Hexagonal Gd2Re3Os from first principles

The starting structure is that of PrRe2 (P63/mmc), with Pr replaced by Gd, and the Re on one of its sites replaced by Os.

Method
VASP relaxed the atoms and the lattice in PBE+U, with PBE PAW potentials (Gd, Re, Os), a 520 eV cutoff, Gaussian smearing of 0.1 eV, U = 6 eV on Gd f and 6×6×3 k-points along the computed cell's own vectors. The spins are collinear and spin–orbit coupling is left out, so no moment has an orbital part. An atom's moment is the part within a sphere round it, so the atoms' moments needn't add up to the cell's. In a test, a search of spin orders like the one below ended with antiparallel spins for three in four known antiferromagnets, and with parallel ones for seven in eight ferromagnets.

Computing times, on virtual CPUs of a shared Intel Xeon server
Method | k-points | Work | Runs | Total CPU time
PBE+U (VASP) | 6×6×3 | 1 cell of 12 atoms, relaxed | 5 | 16 h
A total includes any relaxation, mostly from another method's geometry, and further runs for band edges, spin states, other properties or references, whose cells and meshes can differ.

The PBE+U formation energy is against the pure elements, each relaxed by the same method, and has no fitted corrections. In a test on known compounds, such values lay typically 0.05 eV per atom from measured enthalpies, and over 0.18 in one case of ten. It doesn't show whether the crystal is stable against other compounds.

Results
Net spin moment of the 12-atom cell: PBE+U gives 27.97 μB
Formation energy: PBE+U gives −0.144 eV/atom
Volume: PBE+U gives 18.84 Å³ per atom

In PBE+U the state given has parallel spins, and no gap or one of under 0.1 eV. Its spins started with sizes of 7 μB on Gd. The crystal was first relaxed from a start with parallel spins, and two other patterns of signs were then tried at that geometry. The first state is the one given. The nearest other had antiparallel spins that cancel, and lay 2 meV per atom of Gd above it. So small a difference leaves the true order open. The relaxation kept the symmetry of the atoms and their starting spins. Any distortions of under 0.02 Å were then averaged out.

Structure
The crystal is hexagonal, P63/mmc (No. 194), with a = 5.331 Å, c = 9.184 Å. These and the sites are of the conventional cell, and the computed one has 12 atoms.

Element | Site | Position | Spin moment in PBE+U (μB)
Gd | 4f | 1/3, 2/3, 0.0615 | 6.91
Re | 6h | 0.3394, 0.1697, 1/4 | −0.10
Os | 2a | 0, 0, 0 | −0.15